Relaxed structures: URh2B2C

In URh2B2C, a fraction x of the U atoms was replaced by Y. Every composition used one cell of 12 atoms with 2 of these sites, and the atoms and the lattice relaxed.

URh2B2C (Fmmm), spin-polarized, relaxed in PBEsol:
{"group": "Fmmm", "cell": {"a": 5.267, "b": 5.268, "c": 10.264}, "sites": [["B", "8i", 0, 0, 0.3534], ["C", "4b", 0, 0, 0.5], ["Rh", "8f", 0.25, 0.25, 0.25], ["U", "4a", 0, 0, 0]]}

YURh4B4C2 (Cmmm), spin-polarized, relaxed in r2SCAN (doubtful):
{"group": "Cmmm", "cell": {"a": 5.353, "b": 10.3, "c": 5.354}, "sites": [["B", "4i", 0, 0.3537, 0], ["B", "4j", 0, 0.1462, 0.5], ["C", "2b", 0, 0.5, 0], ["C", "2d", 0, 0, 0.5], ["Rh", "8m", 0.25, 0.25, 0.2497], ["U", "2c", 0, 0.5, 0.5], ["Y", "2a", 0, 0, 0]]}

YURh4B4C2 (Cmmm), spin-polarized, relaxed in HSE06:
{"group": "Cmmm", "cell": {"a": 5.38, "b": 10.104, "c": 5.348}, "sites": [["B", "4i", 0, 0.3515, 0], ["B", "4j", 0, 0.1486, 0.5], ["C", "2b", 0, 0.5, 0], ["C", "2d", 0, 0, 0.5], ["Rh", "8m", 0.25, 0.25, 0.2502], ["U", "2c", 0, 0.5, 0.5], ["Y", "2a", 0, 0, 0]]}

YRh2B2C (Fmmm), relaxed in PBEsol:
{"group": "Fmmm", "cell": {"a": 5.301, "b": 5.301, "c": 10.286}, "sites": [["B", "8i", 0, 0, 0.3546], ["C", "4b", 0, 0, 0.5], ["Rh", "8f", 0.25, 0.25, 0.25], ["Y", "4a", 0, 0, 0]]}

YRh2B2C (Fmmm), relaxed in HSE06:
{"group": "Fmmm", "cell": {"a": 5.34, "b": 5.344, "c": 10.175}, "sites": [["B", "8i", 0, 0, 0.3534], ["C", "4b", 0, 0, 0.5], ["Rh", "8f", 0.25, 0.25, 0.25], ["Y", "4a", 0, 0, 0]]}
